Relaxed structures: CsRbF4

The Rb and Cs atoms of CsRbF4 were arranged in different patterns on the sites that they share. All patterns used one cell of 24 atoms with 8 of these sites, and the atoms and the lattice relaxed.

CsRbF4 (P4/mmm), relaxed in r2SCAN:
{"group": "P4/mmm", "cell": {"a": 4.057, "c": 7.288}, "sites": [["Cs", "1d", 0.5, 0.5, 0.5], ["F", "2g", 0, 0, 0.3589], ["F", "2h", 0.5, 0.5, 0.1341], ["Rb", "1a", 0, 0, 0]]}

CsRbF4 (P4/mmm), relaxed in PBEsol:
{"group": "P4/mmm", "cell": {"a": 4.053, "c": 7.103}, "sites": [["Cs", "1d", 0.5, 0.5, 0.5], ["F", "2g", 0, 0, 0.3579], ["F", "2h", 0.5, 0.5, 0.1394], ["Rb", "1a", 0, 0, 0]]}

CsRbF4 (C2/m), relaxed in r2SCAN:
{"group": "C2/m", "cell": {"a": 8.242, "b": 4.002, "c": 7.979, "beta": 118.65}, "sites": [["Cs", "2c", 0, 0, 0.5], ["F", "4i", 0.1128, 0.5, 0.8152], ["F", "4i", 0.1749, 0.5, 0.329], ["Rb", "2a", 0, 0, 0]]}

CsRbF4 (C2/m), relaxed in PBEsol:
{"group": "C2/m", "cell": {"a": 8.13, "b": 3.976, "c": 7.933, "beta": 118.21}, "sites": [["Cs", "2b", 0, 0.5, 0], ["F", "4i", 0.1101, 0, 0.3085], ["F", "4i", 0.1825, 0, 0.8347], ["Rb", "2d", 0, 0.5, 0.5]]}

CsRbF4 (I41/amd), relaxed in PBEsol:
{"group": "I4_1/amd", "origin": 2, "cell": {"a": 7.946, "c": 14.332}, "sites": [["Cs", "8d", 0, 0, 0.5], ["F", "16h", 0, 0.0041, 0.8052], ["F", "16h", 0, 0.0072, 0.6592], ["Rb", "8c", 0, 0, 0]]}
